Relaxed structures: Sn2GeSi3N8

Biaxial strain was applied to Sn2GeSi3N8 in the (001) plane. Positive strain is tensile. Indices refer to the conventional cell of the ordered crystal (Pm). The atoms and the rest of the lattice relaxed, so that the only stress is the imposed one.

Sn2GeSi3N8 (Pm), -1% biaxial strain in the (001) plane, relaxed in PBEsol (VASP):
{"group": "Pm", "cell": {"a": 7.951, "b": 3.056, "c": 8.129, "beta": 118.01}, "sites": [["Ge", "1b", 0.153, 0.5, 0.7516], ["N", "1a", 0.011, 0, 0.7023], ["N", "1a", 0.2831, 0, 0.3391], ["N", "1a", 0.6925, 0, 0.3485], ["N", "1a", 0.7084, 0, 0.0103], ["N", "1b", 0.3117, 0.5, 0.6465], ["N", "1b", 0.3411, 0.5, 0.9957], ["N", "1b", 0.6925, 0.5, 0.6424], ["N", "1b", 0.9744, 0.5, 0.3127], ["Si", "1a", 0.7635, 0, 0.585], ["Si", "1a", 0.8436, 0, 0.2495], ["Si", "1b", 0.222, 0.5, 0.4075], ["Sn", "1a", 0.4106, 0, 0.1722], ["Sn", "1b", 0.5927, 0.5, 0.8368]]}

Sn2GeSi3N8 (Pm), -2% biaxial strain in the (001) plane, relaxed in PBEsol (VASP):
{"group": "Pm", "cell": {"a": 7.871, "b": 3.025, "c": 8.151, "beta": 117.49}, "sites": [["Ge", "1b", 0.1508, 0.5, 0.7514], ["N", "1a", 0.0071, 0, 0.7019], ["N", "1a", 0.288, 0, 0.3421], ["N", "1a", 0.6919, 0, 0.3474], ["N", "1a", 0.7126, 0, 0.0121], ["N", "1b", 0.3121, 0.5, 0.6476], ["N", "1b", 0.3403, 0.5, 0.9931], ["N", "1b", 0.6865, 0.5, 0.6391], ["N", "1b", 0.9773, 0.5, 0.3141], ["Si", "1a", 0.7588, 0, 0.5816], ["Si", "1a", 0.8456, 0, 0.2496], ["Si", "1b", 0.2261, 0.5, 0.411], ["Sn", "1a", 0.4103, 0, 0.1705], ["Sn", "1b", 0.5928, 0.5, 0.8386]]}

Sn2GeSi3N8 (Pm), -3% biaxial strain in the (001) plane, relaxed in PBEsol (VASP):
{"group": "Pm", "cell": {"a": 7.79, "b": 2.994, "c": 8.173, "beta": 116.97}, "sites": [["Ge", "1b", 0.1487, 0.5, 0.7514], ["N", "1a", 0.0032, 0, 0.7015], ["N", "1a", 0.2929, 0, 0.3452], ["N", "1a", 0.6912, 0, 0.3462], ["N", "1a", 0.7167, 0, 0.0136], ["N", "1b", 0.3124, 0.5, 0.6488], ["N", "1b", 0.3394, 0.5, 0.9907], ["N", "1b", 0.6806, 0.5, 0.6359], ["N", "1b", 0.9801, 0.5, 0.3154], ["Si", "1a", 0.7542, 0, 0.5782], ["Si", "1a", 0.8476, 0, 0.2495], ["Si", "1b", 0.2303, 0.5, 0.4145], ["Sn", "1a", 0.4098, 0, 0.169], ["Sn", "1b", 0.593, 0.5, 0.8402]]}

Sn2GeSi3N8 (Pm), -3% biaxial strain in the (001) plane, other dimensions held, relaxed in PBEsol (VASP):
{"group": "Pm", "cell": {"a": 7.79, "b": 2.994, "c": 8.051, "beta": 117.8}, "sites": [["Ge", "1b", 0.148, 0.5, 0.7473], ["N", "1a", 0.0047, 0, 0.7074], ["N", "1a", 0.2838, 0, 0.3349], ["N", "1a", 0.6911, 0, 0.3481], ["N", "1a", 0.7238, 0, 0.0144], ["N", "1b", 0.3117, 0.5, 0.6457], ["N", "1b", 0.3488, 0.5, 0.9882], ["N", "1b", 0.6792, 0.5, 0.6373], ["N", "1b", 0.9786, 0.5, 0.3213], ["Si", "1a", 0.7543, 0, 0.5828], ["Si", "1a", 0.8478, 0, 0.2537], ["Si", "1b", 0.227, 0.5, 0.4086], ["Sn", "1a", 0.4098, 0, 0.1673], ["Sn", "1b", 0.5917, 0.5, 0.8429]]}
